Relaxed structures: BaMgC2O6

In BaMgC2O6, every Ba atom was replaced by Ca, Mn or Pb. Each began in the structure of BaMgC2O6, and the atoms and the lattice relaxed within its symmetry.

BaMgC2O6 (R-3), relaxed in HSE06 (our DFT code):
{"group": "R-3", "cell": {"a": 5.016, "c": 17.011}, "sites": [["Ba", "3a", 0, 0, 0], ["C", "6c", 0, 0, 0.2382], ["Mg", "3b", 0, 0, 0.5], ["O", "18f", 0.0437, 0.4772, 0.9069]]}

BaMgC2O6 (R-3), relaxed in LDA+U (VASP):
{"group": "R-3", "cell": {"a": 4.979, "c": 16.138}, "sites": [["Ba", "3a", 0, 0, 0], ["C", "6c", 0, 0, 0.2405], ["Mg", "3b", 0, 0, 0.5], ["O", "18f", 0.0379, 0.4871, 0.9092]]}

BaMgC2O6 (R-3), relaxed in HISS (our DFT code):
{"group": "R-3", "cell": {"a": 5.003, "c": 16.819}, "sites": [["Ba", "3a", 0, 0, 0], ["C", "6c", 0, 0, 0.239], ["Mg", "3b", 0, 0, 0.5], ["O", "18f", 0.0434, 0.559, 0.9075]]}

BaMgC2O6 (R-3), relaxed in BLYP (SIESTA):
{"group": "R-3", "cell": {"a": 5.121, "c": 17.449}, "sites": [["Ba", "3a", 0, 0, 0], ["C", "6c", 0, 0, 0.2378], ["Mg", "3b", 0, 0, 0.5], ["O", "18f", 0.0417, 0.4727, 0.9068]]}

CaMgC2O6 (R-3), relaxed in HSE06 (our DFT code):
{"group": "R-3", "cell": {"a": 4.809, "c": 16.09}, "sites": [["C", "6c", 0, 0, 0.2425], ["Ca", "3a", 0, 0, 0], ["Mg", "3b", 0, 0, 0.5], ["O", "18f", 0.0337, 0.7525, 0.2436]]}

CaMgC2O6 (R-3), relaxed in LDA+U (VASP):
{"group": "R-3", "cell": {"a": 4.769, "c": 15.46}, "sites": [["C", "6c", 0, 0, 0.243], ["Ca", "3a", 0, 0, 0], ["Mg", "3b", 0, 0, 0.5], ["O", "18f", 0.0323, 0.2843, 0.244]]}

CaMgC2O6 (R-3), relaxed in HISS (our DFT code):
{"group": "R-3", "cell": {"a": 4.794, "c": 15.981}, "sites": [["C", "6c", 0, 0, 0.2425], ["Ca", "3a", 0, 0, 0], ["Mg", "3b", 0, 0, 0.5], ["O", "18f", 0.034, 0.2806, 0.2436]]}

MnMgC2O6 (R-3), spin-polarized, relaxed in LDA+U (VASP):
{"group": "R-3", "cell": {"a": 4.672, "c": 14.824}, "sites": [["C", "6c", 0, 0, 0.2474], ["Mg", "3b", 0, 0, 0.5], ["Mn", "3a", 0, 0, 0], ["O", "18f", 0.0117, 0.281, 0.2477]]}

MnMgC2O6 (R-3), spin-polarized, relaxed in HISS (our DFT code):
{"group": "R-3", "cell": {"a": 4.691, "c": 15.306}, "sites": [["C", "6c", 0, 0, 0.247], ["Mg", "3b", 0, 0, 0.5], ["Mn", "3a", 0, 0, 0], ["O", "18f", 0.013, 0.7356, 0.2473]]}

PbMgC2O6 (R-3), relaxed in PBEsol (our DFT code):
{"group": "R-3", "cell": {"a": 4.939, "c": 16.481}, "sites": [["C", "6c", 0, 0, 0.2393], ["Mg", "3b", 0, 0, 0.5], ["O", "18f", 0.0472, 0.4416, 0.9074], ["Pb", "3a", 0, 0, 0]]}

PbMgC2O6 (R-3), relaxed in r2SCAN (our DFT code):
{"group": "R-3", "cell": {"a": 4.94, "c": 16.514}, "sites": [["C", "6c", 0, 0, 0.239], ["Mg", "3b", 0, 0, 0.5], ["O", "18f", 0.0471, 0.6023, 0.9072], ["Pb", "3a", 0, 0, 0]]}

PbMgC2O6 (R-3), relaxed in LDA+U (VASP):
{"group": "R-3", "cell": {"a": 4.895, "c": 15.986}, "sites": [["C", "6c", 0, 0, 0.2395], ["Mg", "3b", 0, 0, 0.5], ["O", "18f", 0.045, 0.6038, 0.9077], ["Pb", "3a", 0, 0, 0]]}

PbMgC2O6 (R-3), relaxed in HISS (our DFT code):
{"group": "R-3", "cell": {"a": 4.913, "c": 16.644}, "sites": [["C", "6c", 0, 0, 0.2386], ["Mg", "3b", 0, 0, 0.5], ["O", "18f", 0.0493, 0.6052, 0.9067], ["Pb", "3a", 0, 0, 0]]}

PbMgC2O6 (R-3), relaxed in BLYP (SIESTA):
{"group": "R-3", "cell": {"a": 5.042, "c": 17.118}, "sites": [["C", "6c", 0, 0, 0.2385], ["Mg", "3b", 0, 0, 0.5], ["O", "18f", 0.0465, 0.442, 0.9068], ["Pb", "3a", 0, 0, 0]]}

PbMgC2O6 (R-3), held on the lattice of BaMgC2O6, relaxed in HSE06 (our DFT code):
{"group": "R-3", "cell": {"a": 5.016, "c": 17.015}, "sites": [["C", "6c", 0, 0, 0.2383], ["Mg", "3b", 0, 0, 0.5], ["O", "18f", 0.0528, 0.4463, 0.9064], ["Pb", "3a", 0, 0, 0]]}

PbMgC2O6 (R-3), held on the lattice of BaMgC2O6, relaxed in PBEsol (our DFT code):
{"group": "R-3", "cell": {"a": 5.016, "c": 16.707}, "sites": [["C", "6c", 0, 0, 0.239], ["Mg", "3b", 0, 0, 0.5], ["O", "18f", 0.051, 0.6071, 0.907], ["Pb", "3a", 0, 0, 0]]}

PbMgC2O6 (R-3), held on the lattice of BaMgC2O6, relaxed in r2SCAN (our DFT code):
{"group": "R-3", "cell": {"a": 5.03, "c": 16.672}, "sites": [["C", "6c", 0, 0, 0.2388], ["Mg", "3b", 0, 0, 0.5], ["O", "18f", 0.0513, 0.6032, 0.9068], ["Pb", "3a", 0, 0, 0]]}

PbMgC2O6 (R-3), held on the lattice of BaMgC2O6, relaxed in LDA+U (VASP):
{"group": "R-3", "cell": {"a": 4.979, "c": 16.138}, "sites": [["C", "6c", 0, 0, 0.2393], ["Mg", "3b", 0, 0, 0.5], ["O", "18f", 0.0492, 0.6057, 0.9072], ["Pb", "3a", 0, 0, 0]]}

PbMgC2O6 (R-3), held on the lattice of BaMgC2O6, relaxed in HISS (our DFT code):
{"group": "R-3", "cell": {"a": 5.004, "c": 16.815}, "sites": [["C", "6c", 0, 0, 0.2385], ["Mg", "3b", 0, 0, 0.5], ["O", "18f", 0.0534, 0.4476, 0.9065], ["Pb", "3a", 0, 0, 0]]}
